Relaxed structures: MgZr2In5

In MgZr2In5, one In atom in 20 (site 2 of 3) was replaced by Cd or Pb. All runs used one cell of 32 atoms, in which the atoms and the lattice relaxed.

MgZr2In5 (Pbam), relaxed in r2SCAN:
{"group": "Pbam", "cell": {"a": 6.26, "b": 12.552, "c": 4.446}, "sites": [["In", "2c", 0, 0.5, 0], ["In", "4g", 0.01, 0.7544, 0], ["In", "4h", 0.2346, 0.1185, 0.5], ["Mg", "2a", 0, 0, 0], ["Zr", "4h", 0.2333, 0.3698, 0.5]]}

MgZr2In5 (Pbam), relaxed in PBEsol:
{"group": "Pbam", "cell": {"a": 6.204, "b": 12.437, "c": 4.413}, "sites": [["In", "2c", 0, 0.5, 0], ["In", "4g", 0.0118, 0.7541, 0], ["In", "4h", 0.2338, 0.1184, 0.5], ["Mg", "2a", 0, 0, 0], ["Zr", "4h", 0.2322, 0.3695, 0.5]]}

MgZr2In5 (Pbam), relaxed in r2SCAN+rVV10:
{"group": "Pbam", "cell": {"a": 6.233, "b": 12.497, "c": 4.426}, "sites": [["In", "2c", 0, 0.5, 0], ["In", "4g", 0.0096, 0.7543, 0], ["In", "4h", 0.2349, 0.1186, 0.5], ["Mg", "2a", 0, 0, 0], ["Zr", "4h", 0.2338, 0.3699, 0.5]]}

Cd substituting for In (site 2 of 3) in MgZr2In5 (Pbam), 1 in 20, relaxed in r2SCAN:
32
Lattice="-6.2455 -0.0138 -4.45 6.2455 0.0138 -4.45 -0.0275 -12.5125 0" pbc="T T T"
In 1.448 -11.025 -6.678
Zr -1.676 -10.894 -6.676
Zr 1.441 -7.876 -6.68
In -1.676 -7.745 -6.682
In 1.613 -4.744 -6.69
In -1.437 -1.515 -6.701
Zr -1.504 -4.651 -6.639
Zr 1.679 -1.608 -6.645
In 3.11 -12.501 -4.45
In -0.079 -9.438 -4.45
In 6.166 -9.422 -4.45
In -3.203 -9.342 -4.45
In 3.042 -9.322 -4.45
Mg -3.154 -6.267 -4.45
In -0.016 -6.259 -4.45
Mg 3.094 -6.238 -4.45
In 6.213 -6.195 -4.45
In -3.111 -3.175 -4.45
In 3.213 -3.19 -4.45
Cd -6.193 -3.082 -4.45
In 0.052 -3.076 -4.45
Mg -6.222 -0.042 -4.45
In -3.105 -0.02 -4.45
Mg 0.003 -0.003 -4.45
Zr -1.504 -4.651 -2.261
Zr 1.679 -1.608 -2.255
In 1.448 -11.025 -2.222
Zr -1.676 -10.894 -2.224
Zr 1.441 -7.876 -2.22
In -1.676 -7.745 -2.218
In 1.613 -4.744 -2.21
In -1.437 -1.515 -2.199

Cd substituting for In (site 2 of 3) in MgZr2In5 (Pbam), 1 in 20, relaxed in PBEsol:
32
Lattice="-6.1928 -0.0138 -4.4165 6.1928 0.0138 -4.4165 -0.0276 -12.3961 0" pbc="T T T"
In -1.42 -1.501 -6.65
In 1.432 -10.922 -6.628
Zr -1.668 -10.79 -6.626
Zr 1.423 -7.806 -6.631
In -1.666 -7.673 -6.632
In 1.602 -4.699 -6.64
Zr -1.486 -4.603 -6.589
Zr 1.671 -1.596 -6.594
In 3.084 -12.384 -4.417
In -3.185 -9.258 -4.417
In -0.087 -9.347 -4.417
In 6.105 -9.332 -4.417
In 3.007 -9.238 -4.417
Mg -3.128 -6.209 -4.417
In -0.016 -6.202 -4.417
Mg 3.066 -6.18 -4.417
In 6.159 -6.137 -4.417
In 3.197 -3.157 -4.417
Cd -6.131 -3.056 -4.417
In -3.077 -3.142 -4.417
In 0.061 -3.05 -4.417
Mg -6.168 -0.044 -4.417
In -3.078 -0.02 -4.417
Mg 0.003 -0.003 -4.417
In 1.432 -10.922 -2.205
Zr -1.668 -10.79 -2.207
Zr 1.423 -7.806 -2.202
In -1.666 -7.673 -2.201
In 1.602 -4.699 -2.193
Zr -1.486 -4.603 -2.244
Zr 1.671 -1.596 -2.239
In -1.42 -1.501 -2.183

Pb substituting for In (site 2 of 3) in MgZr2In5 (Pbam), 1 in 20, relaxed in r2SCAN:
32
Lattice="-6.2897 0.0268 -4.4475 6.2897 -0.0268 -4.4475 0.0535 -12.611 0" pbc="T T T"
In 1.504 -11.122 -6.665
Zr -1.655 -10.95 -6.668
Zr 1.509 -7.963 -6.667
In -1.629 -7.796 -6.663
In 1.735 -4.851 -6.653
Zr -1.409 -4.656 -6.684
Zr 1.674 -1.655 -6.664
In -1.506 -1.452 -6.644
In -3.128 -12.589 -4.448
Mg 0.04 -12.599 -4.448
In 3.182 -12.615 -4.448
Mg 6.311 -12.604 -4.448
In -0.031 -9.512 -4.448
In 6.261 -9.543 -4.448
In -3.179 -9.388 -4.448
In 3.115 -9.417 -4.448
In -6.24 -6.325 -4.448
Mg -3.106 -6.299 -4.448
In 0.041 -6.311 -4.448
Mg 3.204 -6.329 -4.448
In -3.023 -3.21 -4.448
In 3.196 -3.214 -4.448
Pb -6.208 -3.055 -4.448
In 0.079 -3.095 -4.448
In -1.506 -1.452 -2.251
In 1.504 -11.122 -2.23
Zr -1.655 -10.95 -2.227
Zr 1.509 -7.963 -2.229
In -1.629 -7.796 -2.233
In 1.735 -4.851 -2.242
Zr -1.409 -4.656 -2.211
Zr 1.674 -1.655 -2.231

Pb substituting for In (site 2 of 3) in MgZr2In5 (Pbam), 1 in 20, relaxed in PBEsol:
32
Lattice="-6.234 0.0249 -4.4162 6.234 -0.0249 -4.4162 0.0498 -12.4951 0" pbc="T T T"
In 1.484 -11.02 -6.618
Zr -1.649 -10.845 -6.621
Zr 1.484 -7.894 -6.619
In -1.623 -7.723 -6.616
In 1.721 -4.806 -6.606
Zr -1.393 -4.609 -6.636
Zr 1.668 -1.643 -6.615
In -1.485 -1.44 -6.598
In -3.101 -12.475 -4.416
Mg 0.037 -12.484 -4.416
In 3.153 -12.498 -4.416
Mg 6.253 -12.486 -4.416
In -0.044 -9.422 -4.416
In 6.192 -9.45 -4.416
In -3.165 -9.305 -4.416
In 3.075 -9.332 -4.416
In -6.189 -6.268 -4.416
In 0.037 -6.253 -4.416
Mg 3.172 -6.271 -4.416
Mg -3.082 -6.241 -4.416
In -2.986 -3.176 -4.416
In 3.179 -3.182 -4.416
In 0.09 -3.071 -4.416
Pb -6.14 -3.035 -4.416
In 1.484 -11.02 -2.214
Zr -1.649 -10.845 -2.211
Zr 1.484 -7.894 -2.213
In -1.623 -7.723 -2.217
In 1.721 -4.806 -2.227
Zr -1.393 -4.609 -2.196
Zr 1.668 -1.643 -2.218
In -1.485 -1.44 -2.234

Pb substituting for In (site 2 of 3) in MgZr2In5 (Pbam), 1 in 20, relaxed in r2SCAN+rVV10:
32
Lattice="-6.2607 0.0249 -4.4289 6.2607 -0.0249 -4.4289 0.0496 -12.5536 0" pbc="T T T"
Zr -1.408 -4.636 -6.657
In 1.497 -11.07 -6.637
Zr -1.646 -10.903 -6.64
Zr 1.502 -7.925 -6.639
In -1.623 -7.763 -6.635
In 1.722 -4.826 -6.625
Zr 1.664 -1.646 -6.637
In -1.5 -1.449 -6.616
In 3.166 -12.558 -4.429
In -3.115 -12.533 -4.429
Mg 0.037 -12.542 -4.429
Mg 6.279 -12.545 -4.429
In -0.031 -9.468 -4.429
In 6.233 -9.496 -4.429
In 3.101 -9.375 -4.429
In -3.164 -9.347 -4.429
In -6.215 -6.298 -4.429
Mg -3.094 -6.27 -4.429
In 0.037 -6.282 -4.429
Mg 3.185 -6.3 -4.429
In -3.013 -3.194 -4.429
In 3.177 -3.198 -4.429
In 0.076 -3.083 -4.429
Pb -6.183 -3.044 -4.429
In 1.497 -11.07 -2.221
Zr -1.646 -10.903 -2.217
Zr 1.502 -7.925 -2.219
In -1.623 -7.763 -2.223
In 1.722 -4.826 -2.233
Zr -1.408 -4.636 -2.201
Zr 1.664 -1.646 -2.221
In -1.5 -1.449 -2.242
